Relaxed structures: FeSn2

In FeSn2, every Fe atom was replaced by Cr, Ni or Os. Each began in the structure of FeSn2, and the atoms and the lattice relaxed within its symmetry.

FeSn2 (Fmmm), spin-polarized, relaxed in PBEsol (VASP):
{"group": "Fmmm", "cell": {"a": 5.248, "b": 9.102, "c": 9.112}, "sites": [["Fe", "8f", 0.25, 0.25, 0.25], ["Sn", "8h", 0, 0.1628, 0.5], ["Sn", "8i", 0, 0, 0.1627]]}

OsSn2 (Fmmm), held on the lattice of FeSn2, relaxed in PBEsol (VASP):
{"group": "Fmmm", "cell": {"a": 5.248, "b": 9.102, "c": 9.112}, "sites": [["Os", "8f", 0.25, 0.25, 0.25], ["Sn", "8h", 0, 0.1562, 0], ["Sn", "8i", 0, 0, 0.3441]]}
